Relaxed structures: Hf2NbPd9

In Hf2NbPd9, one Hf atom in 4 was replaced by Ti, Zr or Mo. All runs used one cell of 24 atoms, in which the atoms and the lattice relaxed.

Hf2NbPd9 (P4/mmm), relaxed in r2SCAN+rVV10:
{"group": "P4/mmm", "cell": {"a": 3.95, "c": 11.89}, "sites": [["Hf", "2g", 0, 0, 0.3324], ["Nb", "1a", 0, 0, 0], ["Pd", "1c", 0.5, 0.5, 0], ["Pd", "2e", 0, 0.5, 0.5], ["Pd", "2h", 0.5, 0.5, 0.3324], ["Pd", "4i", 0, 0.5, 0.1651]]}

Hf2NbPd9 (P4/mmm), relaxed in HSE06:
{"group": "P4/mmm", "cell": {"a": 3.963, "c": 11.924}, "sites": [["Hf", "2g", 0, 0, 0.332], ["Nb", "1a", 0, 0, 0], ["Pd", "1c", 0.5, 0.5, 0], ["Pd", "2e", 0, 0.5, 0.5], ["Pd", "2h", 0.5, 0.5, 0.3321], ["Pd", "4i", 0, 0.5, 0.1649]]}

Hf2NbPd9 (P4/mmm), relaxed in HSEsol:
{"group": "P4/mmm", "cell": {"a": 3.927, "c": 11.815}, "sites": [["Hf", "2g", 0, 0, 0.3322], ["Nb", "1a", 0, 0, 0], ["Pd", "1c", 0.5, 0.5, 0], ["Pd", "2e", 0, 0.5, 0.5], ["Pd", "2h", 0.5, 0.5, 0.332], ["Pd", "4i", 0, 0.5, 0.1648]]}

Ti substituting for Hf in Hf2NbPd9 (P4/mmm), 1 in 4, spin-polarized, relaxed in r2SCAN:
{"group": "I4mm", "cell": {"a": 5.595, "c": 23.768}, "sites": [["Hf", "2a", 0, 0, 0.1679], ["Hf", "2a", 0, 0, 0.3335], ["Hf", "2a", 0, 0, 0.6669], ["Nb", "2a", 0, 0, 0.4982], ["Nb", "2a", 0, 0, 0.9995], ["Pd", "4b", 0, 0.5, 0.1663], ["Pd", "4b", 0, 0.5, 0.3338], ["Pd", "4b", 0, 0.5, 0.4998], ["Pd", "8c", 0.2488, 0.2488, 0.917], ["Pd", "8c", 0.2489, 0.2489, 0.7506], ["Pd", "8c", 0.2498, 0.2498, 0.0824], ["Ti", "2a", 0, 0, 0.8342]]}

Ti substituting for Hf in Hf2NbPd9 (P4/mmm), 1 in 4, spin-polarized, relaxed in PBEsol:
{"group": "I4mm", "cell": {"a": 5.556, "c": 23.606}, "sites": [["Hf", "2a", 0, 0, 0.1675], ["Hf", "2a", 0, 0, 0.3337], ["Hf", "2a", 0, 0, 0.6669], ["Nb", "2a", 0, 0, 0.4986], ["Nb", "2a", 0, 0, 0.9994], ["Pd", "4b", 0, 0.5, 0.1664], ["Pd", "4b", 0, 0.5, 0.334], ["Pd", "4b", 0, 0.5, 0.4997], ["Pd", "8c", 0.248, 0.248, 0.9171], ["Pd", "8c", 0.2484, 0.2484, 0.7509], ["Pd", "8c", 0.2498, 0.2498, 0.0821], ["Ti", "2a", 0, 0, 0.8336]]}

Ti substituting for Hf in Hf2NbPd9 (P4/mmm), 1 in 4, spin-polarized, relaxed in r2SCAN+rVV10:
{"group": "I4mm", "cell": {"a": 5.572, "c": 23.679}, "sites": [["Hf", "2a", 0, 0, 0.1678], ["Hf", "2a", 0, 0, 0.3335], ["Hf", "2a", 0, 0, 0.6669], ["Nb", "2a", 0, 0, 0.4983], ["Nb", "2a", 0, 0, 0.9995], ["Pd", "4b", 0, 0.5, 0.1664], ["Pd", "4b", 0, 0.5, 0.3338], ["Pd", "4b", 0, 0.5, 0.4998], ["Pd", "8c", 0.2487, 0.2487, 0.917], ["Pd", "8c", 0.2488, 0.2488, 0.7506], ["Pd", "8c", 0.2498, 0.2498, 0.0824], ["Ti", "2a", 0, 0, 0.834]]}

Ti substituting for Hf in Hf2NbPd9 (P4/mmm), 1 in 4, spin-polarized, relaxed in HSE06:
{"group": "I4mm", "cell": {"a": 5.592, "c": 23.79}, "sites": [["Hf", "2a", 0, 0, 0.1684], ["Hf", "2a", 0, 0, 0.3331], ["Hf", "2a", 0, 0, 0.6672], ["Nb", "2a", 0, 0, 0.498], ["Nb", "2a", 0, 0, 0.999], ["Pd", "4b", 0, 0.5, 0.0003], ["Pd", "4b", 0, 0.5, 0.1655], ["Pd", "4b", 0, 0.5, 0.3341], ["Pd", "8c", 0.2494, 0.2494, 0.0818], ["Pd", "8c", 0.2496, 0.2496, 0.4183], ["Pd", "8c", 0.2499, 0.2499, 0.7499], ["Ti", "2a", 0, 0, 0.8346]]}

Ti substituting for Hf in Hf2NbPd9 (P4/mmm), 1 in 4, spin-polarized, relaxed in HSEsol:
{"group": "I4mm", "cell": {"a": 5.54, "c": 23.555}, "sites": [["Hf", "2a", 0, 0, 0.1682], ["Hf", "2a", 0, 0, 0.3331], ["Hf", "2a", 0, 0, 0.6673], ["Nb", "2a", 0, 0, 0.4981], ["Nb", "2a", 0, 0, 0.9991], ["Pd", "4b", 0, 0.5, 0.0002], ["Pd", "4b", 0, 0.5, 0.1657], ["Pd", "4b", 0, 0.5, 0.3341], ["Pd", "8c", 0.2494, 0.2494, 0.0819], ["Pd", "8c", 0.2496, 0.2496, 0.7501], ["Pd", "8c", 0.2499, 0.2499, 0.918], ["Ti", "2a", 0, 0, 0.8344]]}

Zr substituting for Hf in Hf2NbPd9 (P4/mmm), 1 in 4, relaxed in r2SCAN:
{"group": "I4mm", "cell": {"a": 5.611, "c": 23.894}, "sites": [["Hf", "2a", 0, 0, 0.166], ["Hf", "2a", 0, 0, 0.3339], ["Hf", "2a", 0, 0, 0.6662], ["Nb", "2a", 0, 0, 0.5002], ["Nb", "2a", 0, 0, 0.9999], ["Pd", "4b", 0, 0.5, 0.0002], ["Pd", "4b", 0, 0.5, 0.1661], ["Pd", "4b", 0, 0.5, 0.3338], ["Pd", "8c", 0.2495, 0.2495, 0.2497], ["Pd", "8c", 0.2496, 0.2496, 0.4178], ["Pd", "8c", 0.2499, 0.2499, 0.0825], ["Zr", "2a", 0, 0, 0.8338]]}

Zr substituting for Hf in Hf2NbPd9 (P4/mmm), 1 in 4, relaxed in PBEsol:
{"group": "I4mm", "cell": {"a": 5.575, "c": 23.726}, "sites": [["Hf", "2a", 0, 0, 0.166], ["Hf", "2a", 0, 0, 0.3338], ["Hf", "2a", 0, 0, 0.6663], ["Nb", "2a", 0, 0, 0.5002], ["Nb", "2a", 0, 0, 0.9998], ["Pd", "4b", 0, 0.5, 0.0001], ["Pd", "4b", 0, 0.5, 0.166], ["Pd", "4b", 0, 0.5, 0.3339], ["Pd", "8c", 0.2496, 0.2496, 0.2498], ["Pd", "8c", 0.2497, 0.2497, 0.418], ["Pd", "8c", 0.2499, 0.2499, 0.0822], ["Zr", "2a", 0, 0, 0.8338]]}

Zr substituting for Hf in Hf2NbPd9 (P4/mmm), 1 in 4, relaxed in r2SCAN+rVV10:
{"group": "I4mm", "cell": {"a": 5.59, "c": 23.797}, "sites": [["Hf", "2a", 0, 0, 0.166], ["Hf", "2a", 0, 0, 0.3338], ["Hf", "2a", 0, 0, 0.6663], ["Nb", "2a", 0, 0, 0.5002], ["Nb", "2a", 0, 0, 0.9999], ["Pd", "4b", 0, 0.5, 0.0002], ["Pd", "4b", 0, 0.5, 0.1661], ["Pd", "4b", 0, 0.5, 0.3338], ["Pd", "8c", 0.2495, 0.2495, 0.2497], ["Pd", "8c", 0.2496, 0.2496, 0.4178], ["Pd", "8c", 0.2499, 0.2499, 0.0825], ["Zr", "2a", 0, 0, 0.8338]]}

Zr substituting for Hf in Hf2NbPd9 (P4/mmm), 1 in 4, relaxed in HSE06:
{"group": "I4mm", "cell": {"a": 5.605, "c": 23.864}, "sites": [["Hf", "2a", 0, 0, 0.1659], ["Hf", "2a", 0, 0, 0.334], ["Hf", "2a", 0, 0, 0.6661], ["Nb", "2a", 0, 0, 0.5002], ["Nb", "2a", 0, 0, 0.9998], ["Pd", "4b", 0, 0.5, 0.0001], ["Pd", "4b", 0, 0.5, 0.166], ["Pd", "4b", 0, 0.5, 0.3339], ["Pd", "8c", 0.2497, 0.2497, 0.2499], ["Pd", "8c", 0.2498, 0.2498, 0.4177], ["Pd", "8c", 0.2499, 0.2499, 0.0824], ["Zr", "2a", 0, 0, 0.834]]}

Zr substituting for Hf in Hf2NbPd9 (P4/mmm), 1 in 4, relaxed in HSEsol:
{"group": "I4mm", "cell": {"a": 5.554, "c": 23.647}, "sites": [["Hf", "2a", 0, 0, 0.1659], ["Hf", "2a", 0, 0, 0.3339], ["Hf", "2a", 0, 0, 0.6662], ["Nb", "2a", 0, 0, 0.5002], ["Nb", "2a", 0, 0, 0.9998], ["Pd", "4b", 0, 0.5, 0.0001], ["Pd", "4b", 0, 0.5, 0.1659], ["Pd", "4b", 0, 0.5, 0.334], ["Pd", "8c", 0.2497, 0.2497, 0.2498], ["Pd", "8c", 0.2498, 0.2498, 0.4178], ["Pd", "8c", 0.2499, 0.2499, 0.0824], ["Zr", "2a", 0, 0, 0.8339]]}

Mo substituting for Hf in Hf2NbPd9 (P4/mmm), 1 in 4, spin-polarized, relaxed in r2SCAN:
{"group": "I4mm", "cell": {"a": 5.6, "c": 23.845}, "sites": [["Hf", "2a", 0, 0, 0.168], ["Hf", "2a", 0, 0, 0.333], ["Hf", "2a", 0, 0, 0.6671], ["Mo", "2a", 0, 0, 0.8343], ["Nb", "2a", 0, 0, 0.4981], ["Nb", "2a", 0, 0, 0.9994], ["Pd", "4b", 0, 0.5, 0.0005], ["Pd", "4b", 0, 0.5, 0.1655], ["Pd", "4b", 0, 0.5, 0.3339], ["Pd", "8c", 0.2491, 0.2491, 0.4186], ["Pd", "8c", 0.2495, 0.2495, 0.082], ["Pd", "8c", 0.2497, 0.2497, 0.2495]]}

Mo substituting for Hf in Hf2NbPd9 (P4/mmm), 1 in 4, spin-polarized, relaxed in PBEsol:
{"group": "I4mm", "cell": {"a": 5.562, "c": 23.642}, "sites": [["Hf", "2a", 0, 0, 0.1676], ["Hf", "2a", 0, 0, 0.3333], ["Hf", "2a", 0, 0, 0.667], ["Mo", "2a", 0, 0, 0.8342], ["Nb", "2a", 0, 0, 0.4982], ["Nb", "2a", 0, 0, 0.9995], ["Pd", "4b", 0, 0.5, 0.0002], ["Pd", "4b", 0, 0.5, 0.1659], ["Pd", "4b", 0, 0.5, 0.334], ["Pd", "8c", 0.2493, 0.2493, 0.7501], ["Pd", "8c", 0.2495, 0.2495, 0.918], ["Pd", "8c", 0.2496, 0.2496, 0.0819]]}

Mo substituting for Hf in Hf2NbPd9 (P4/mmm), 1 in 4, spin-polarized, relaxed in r2SCAN+rVV10:
{"group": "I4mm", "cell": {"a": 5.579, "c": 23.737}, "sites": [["Hf", "2a", 0, 0, 0.1679], ["Hf", "2a", 0, 0, 0.333], ["Hf", "2a", 0, 0, 0.6671], ["Mo", "2a", 0, 0, 0.8343], ["Nb", "2a", 0, 0, 0.4982], ["Nb", "2a", 0, 0, 0.9994], ["Pd", "4b", 0, 0.5, 0.0005], ["Pd", "4b", 0, 0.5, 0.1656], ["Pd", "4b", 0, 0.5, 0.3339], ["Pd", "8c", 0.2492, 0.2492, 0.4184], ["Pd", "8c", 0.2496, 0.2496, 0.0821], ["Pd", "8c", 0.2499, 0.2499, 0.2496]]}

Mo substituting for Hf in Hf2NbPd9 (P4/mmm), 1 in 4, spin-polarized, relaxed in HSE06:
{"group": "I4mm", "cell": {"a": 5.596, "c": 23.853}, "sites": [["Hf", "2a", 0, 0, 0.1682], ["Hf", "2a", 0, 0, 0.3329], ["Hf", "2a", 0, 0, 0.6671], ["Mo", "2a", 0, 0, 0.8344], ["Nb", "2a", 0, 0, 0.4978], ["Nb", "2a", 0, 0, 0.9993], ["Pd", "4b", 0, 0.5, 0.0008], ["Pd", "4b", 0, 0.5, 0.1651], ["Pd", "4b", 0, 0.5, 0.334], ["Pd", "8c", 0.2482, 0.2482, 0.4192], ["Pd", "8c", 0.2492, 0.2492, 0.2491], ["Pd", "8c", 0.2496, 0.2496, 0.0817]]}

Mo substituting for Hf in Hf2NbPd9 (P4/mmm), 1 in 4, spin-polarized, relaxed in HSEsol:
{"group": "I4mm", "cell": {"a": 5.544, "c": 23.618}, "sites": [["Hf", "2a", 0, 0, 0.168], ["Hf", "2a", 0, 0, 0.3329], ["Hf", "2a", 0, 0, 0.6672], ["Mo", "2a", 0, 0, 0.8344], ["Nb", "2a", 0, 0, 0.498], ["Nb", "2a", 0, 0, 0.9994], ["Pd", "4b", 0, 0.5, 0.0006], ["Pd", "4b", 0, 0.5, 0.1653], ["Pd", "4b", 0, 0.5, 0.334], ["Pd", "8c", 0.2487, 0.2487, 0.4189], ["Pd", "8c", 0.2495, 0.2495, 0.2493], ["Pd", "8c", 0.2496, 0.2496, 0.0818]]}
